Relaxed structures: Ta4CN3

Films of Ta4CN3 with (11-20) faces were cut to different thicknesses. Each has the bulk's composition, and bare surfaces. The in-plane lattice was held at the bulk's, and all atoms relaxed.

Ta4CN3 (P-6m2), relaxed in r2SCAN+SOC:
{"group": "P-6m2", "cell": {"a": 2.962, "c": 11.492}, "sites": [["C", "1f", "2/3", "1/3", 0.5], ["N", "1e", "2/3", "1/3", 0], ["N", "2i", "2/3", "1/3", 0.2473], ["Ta", "2g", 0, 0, 0.1251], ["Ta", "2g", 0, 0, 0.3768]]}

The (11-20) surface of Ta4CN3 (P-6m2), 4.4 Å film, relaxed in r2SCAN:
24
Lattice="11.4994 0 0 0 5.1321 0 0 0 15.9483" pbc="T T F"
Ta 1.425 2.657 6.584
Ta 4.296 2.745 6.584
Ta 7.203 2.745 6.584
Ta 10.074 2.657 6.584
N 0 4.143 6.641
C 5.75 4.22 6.598
N 2.822 4.157 6.652
N 8.677 4.157 6.652
N 0 1.639 7.974
N 2.817 1.668 7.974
N 8.683 1.668 7.974
C 5.75 1.76 7.974
Ta 1.418 5.085 7.974
Ta 4.31 5.123 7.974
Ta 7.189 5.123 7.974
Ta 10.082 5.085 7.974
N 0 4.143 9.308
N 2.822 4.157 9.297
N 8.677 4.157 9.297
Ta 1.425 2.657 9.365
Ta 4.296 2.745 9.365
Ta 7.203 2.745 9.365
Ta 10.074 2.657 9.365
C 5.75 4.22 9.35

The (11-20) surface of Ta4CN3 (P-6m2), 4.4 Å film, relaxed in PBEsol:
24
Lattice="11.4468 0 0 0 5.1079 0 0 0 15.9483" pbc="T T F"
Ta 1.418 2.646 6.597
Ta 10.028 2.646 6.597
Ta 4.284 2.712 6.588
Ta 7.163 2.712 6.588
N 0 4.129 6.649
C 5.723 4.197 6.616
N 2.814 4.136 6.661
N 8.632 4.136 6.661
N 0 1.65 7.974
N 2.81 1.673 7.974
N 8.636 1.673 7.974
C 5.723 1.754 7.974
Ta 1.415 5.073 7.974
Ta 4.285 5.103 7.974
Ta 7.162 5.103 7.974
Ta 10.032 5.073 7.974
N 0 4.129 9.299
N 2.814 4.136 9.287
N 8.632 4.136 9.287
C 5.723 4.197 9.332
Ta 1.418 2.646 9.352
Ta 10.028 2.646 9.352
Ta 4.284 2.712 9.36
Ta 7.163 2.712 9.36

The (11-20) surface of Ta4CN3 (P-6m2), 4.4 Å film, relaxed in r2SCAN+SOC:
24
Lattice="11.4909 0 0 0 5.1317 0 0 0 15.9483" pbc="T T F"
Ta 1.423 2.663 6.588
Ta 4.298 2.738 6.585
Ta 7.193 2.738 6.585
Ta 10.068 2.663 6.588
N 0 4.148 6.642
C 5.745 4.217 6.601
N 2.823 4.157 6.651
N 8.668 4.157 6.651
N 0 1.646 7.974
N 2.815 1.668 7.974
N 8.675 1.668 7.974
C 5.745 1.752 7.974
Ta 1.42 5.086 7.974
Ta 4.306 5.121 7.974
Ta 7.185 5.121 7.974
Ta 10.071 5.086 7.974
N 0 4.148 9.307
N 2.823 4.157 9.297
C 5.745 4.217 9.347
N 8.668 4.157 9.297
Ta 1.423 2.663 9.361
Ta 4.298 2.738 9.363
Ta 7.193 2.738 9.363
Ta 10.068 2.663 9.361

The (11-20) surface of Ta4CN3 (P-6m2), 5.9 Å film, relaxed in r2SCAN:
32
Lattice="11.4994 0 0 0 5.1321 0 0 0 17.4225" pbc="T T F"
Ta 1.428 2.687 6.626
Ta 4.31 2.734 6.582
Ta 7.189 2.734 6.582
Ta 10.071 2.687 6.626
C 5.75 4.186 6.619
N 0 4.138 6.68
N 2.838 4.141 6.692
N 8.661 4.141 6.692
N 0 1.676 7.917
N 2.835 1.69 7.907
C 5.75 1.731 7.896
N 8.664 1.69 7.907
Ta 4.319 0.005 7.955
Ta 7.18 0.005 7.955
Ta 1.429 5.117 7.951
Ta 10.07 5.117 7.951
Ta 1.429 2.551 9.472
Ta 4.319 2.571 9.467
Ta 7.18 2.571 9.467
Ta 10.07 2.551 9.472
N 0 4.242 9.505
N 2.835 4.256 9.515
C 5.75 4.298 9.526
N 8.664 4.256 9.515
N 0 1.572 10.743
N 2.838 1.575 10.731
N 8.661 1.575 10.731
Ta 1.428 0.121 10.797
Ta 10.071 0.121 10.797
Ta 4.31 0.168 10.841
Ta 7.189 0.168 10.841
C 5.75 1.62 10.803

The (11-20) surface of Ta4CN3 (P-6m2), 5.9 Å film, relaxed in PBEsol:
32
Lattice="11.4468 0 0 0 5.1079 0 0 0 17.4225" pbc="T T F"
Ta 1.424 2.667 6.634
Ta 4.294 2.701 6.589
Ta 7.153 2.701 6.589
Ta 10.022 2.667 6.634
C 5.723 4.166 6.631
N 0 4.12 6.687
N 2.83 4.12 6.699
N 8.617 4.12 6.699
N 0 1.679 7.939
N 2.825 1.693 7.931
C 5.723 1.732 7.922
N 8.622 1.693 7.931
Ta 4.295 0.007 7.955
Ta 7.151 0.007 7.955
Ta 1.424 5.097 7.952
Ta 10.023 5.097 7.952
Ta 1.424 2.544 9.47
Ta 10.023 2.544 9.47
Ta 4.295 2.561 9.468
Ta 7.151 2.561 9.468
N 0 4.233 9.483
N 2.825 4.247 9.491
N 8.622 4.247 9.491
C 5.723 4.286 9.501
N 0 1.566 10.735
N 2.83 1.566 10.723
N 8.617 1.566 10.723
Ta 1.424 0.113 10.788
Ta 4.294 0.147 10.834
Ta 7.153 0.147 10.834
Ta 10.022 0.113 10.788
C 5.723 1.612 10.791

The (11-20) surface of Ta4CN3 (P-6m2), 5.9 Å film, relaxed in r2SCAN+SOC:
32
Lattice="11.4909 0 0 0 5.1317 0 0 0 17.4225" pbc="T T F"
Ta 1.428 2.687 6.626
Ta 4.307 2.733 6.583
Ta 7.184 2.733 6.583
Ta 10.063 2.687 6.626
C 5.745 4.187 6.617
N 0 4.14 6.679
N 2.837 4.142 6.692
N 8.654 4.142 6.692
N 0 1.677 7.918
N 2.834 1.69 7.908
C 5.745 1.73 7.898
N 8.657 1.69 7.908
Ta 4.316 0.003 7.956
Ta 7.175 0.003 7.956
Ta 1.428 5.115 7.951
Ta 10.063 5.115 7.951
Ta 1.428 2.55 9.471
Ta 10.063 2.55 9.471
Ta 4.316 2.569 9.466
Ta 7.175 2.569 9.466
N 0 4.243 9.504
N 2.834 4.256 9.514
C 5.745 4.296 9.524
N 8.657 4.256 9.514
N 0 1.574 10.743
N 2.837 1.576 10.731
N 8.654 1.576 10.731
Ta 1.428 0.121 10.796
Ta 10.063 0.121 10.796
Ta 4.307 0.167 10.839
Ta 7.184 0.167 10.839
C 5.745 1.621 10.805

The (11-20) surface of Ta4CN3 (P-6m2), 7.4 Å film, relaxed in r2SCAN:
40
Lattice="11.4994 0 0 0 5.1321 0 0 0 18.8966" pbc="T T F"
Ta 1.422 2.677 6.615
Ta 4.302 2.743 6.574
Ta 7.198 2.743 6.574
Ta 10.077 2.677 6.615
C 5.75 4.181 6.585
N 0 4.138 6.692
N 2.822 4.142 6.689
N 8.677 4.142 6.689
N 0 1.676 7.943
N 2.835 1.691 7.939
C 5.75 1.713 7.87
N 8.664 1.691 7.939
Ta 4.318 0.001 7.964
Ta 7.182 0.001 7.964
Ta 1.429 5.119 7.972
Ta 10.07 5.119 7.972
Ta 1.432 2.549 9.448
Ta 10.067 2.549 9.448
Ta 4.314 2.563 9.448
Ta 7.185 2.563 9.448
N 0 4.289 9.448
N 2.838 4.297 9.448
C 5.75 4.315 9.448
N 8.661 4.297 9.448
Ta 4.318 0.001 10.932
Ta 7.182 0.001 10.932
Ta 1.429 5.119 10.925
Ta 10.07 5.119 10.925
N 0 1.676 10.953
N 2.835 1.691 10.957
C 5.75 1.713 11.027
N 8.664 1.691 10.957
N 0 4.138 12.205
N 2.822 4.142 12.207
N 8.677 4.142 12.207
Ta 1.422 2.677 12.281
Ta 4.302 2.743 12.323
Ta 7.198 2.743 12.323
Ta 10.077 2.677 12.281
C 5.75 4.181 12.311

The (11-20) surface of Ta4CN3 (P-6m2), 7.4 Å film, relaxed in PBEsol:
40
Lattice="11.4468 0 0 0 5.1079 0 0 0 18.8966" pbc="T T F"
Ta 1.42 2.656 6.63
Ta 4.287 2.707 6.583
Ta 7.16 2.707 6.583
Ta 10.026 2.656 6.63
C 5.723 4.16 6.61
N 0 4.115 6.703
N 2.815 4.117 6.703
N 8.632 4.117 6.703
C 5.723 1.716 7.901
Ta 4.295 0.003 7.963
Ta 7.152 0.003 7.963
N 0 1.677 7.964
N 2.824 1.691 7.961
N 8.623 1.691 7.961
Ta 1.424 5.1 7.973
Ta 10.023 5.1 7.973
Ta 1.425 2.546 9.448
Ta 10.021 2.546 9.448
Ta 4.291 2.559 9.448
Ta 7.156 2.559 9.448
N 0 4.275 9.448
N 2.828 4.282 9.448
C 5.723 4.299 9.448
N 8.619 4.282 9.448
Ta 4.295 0.003 10.934
Ta 7.152 0.003 10.934
N 0 1.677 10.932
N 2.824 1.691 10.936
N 8.623 1.691 10.936
Ta 1.424 5.1 10.923
Ta 10.023 5.1 10.923
C 5.723 1.716 10.995
N 0 4.115 12.194
N 2.815 4.117 12.194
N 8.632 4.117 12.194
Ta 1.42 2.656 12.267
Ta 4.287 2.707 12.314
Ta 7.16 2.707 12.314
Ta 10.026 2.656 12.267
C 5.723 4.16 12.286

The (11-20) surface of Ta4CN3 (P-6m2), 7.4 Å film, relaxed in r2SCAN+SOC:
40
Lattice="11.4909 0 0 0 5.1317 0 0 0 18.8966" pbc="T T F"
Ta 1.42 2.677 6.616
Ta 4.296 2.742 6.572
Ta 7.195 2.742 6.572
Ta 10.071 2.677 6.616
C 5.745 4.178 6.587
N 0 4.14 6.692
N 2.822 4.142 6.69
N 8.669 4.142 6.69
N 0 1.677 7.945
N 2.834 1.691 7.939
C 5.745 1.712 7.868
N 8.657 1.691 7.939
Ta 4.314 0 7.963
Ta 7.177 0 7.963
Ta 1.429 5.118 7.971
Ta 10.062 5.118 7.971
Ta 1.431 2.55 9.448
Ta 10.059 2.55 9.448
Ta 4.311 2.565 9.448
Ta 7.18 2.565 9.448
N 0 4.289 9.448
N 2.839 4.296 9.448
C 5.745 4.316 9.448
N 8.652 4.296 9.448
Ta 4.314 0 10.934
Ta 7.177 0 10.934
Ta 1.429 5.118 10.925
Ta 10.062 5.118 10.925
N 0 1.677 10.952
N 2.834 1.691 10.957
C 5.745 1.712 11.028
N 8.657 1.691 10.957
N 0 4.14 12.204
N 2.822 4.142 12.206
N 8.669 4.142 12.206
Ta 1.42 2.677 12.281
Ta 4.296 2.742 12.325
Ta 7.195 2.742 12.325
Ta 10.071 2.677 12.281
C 5.745 4.178 12.31
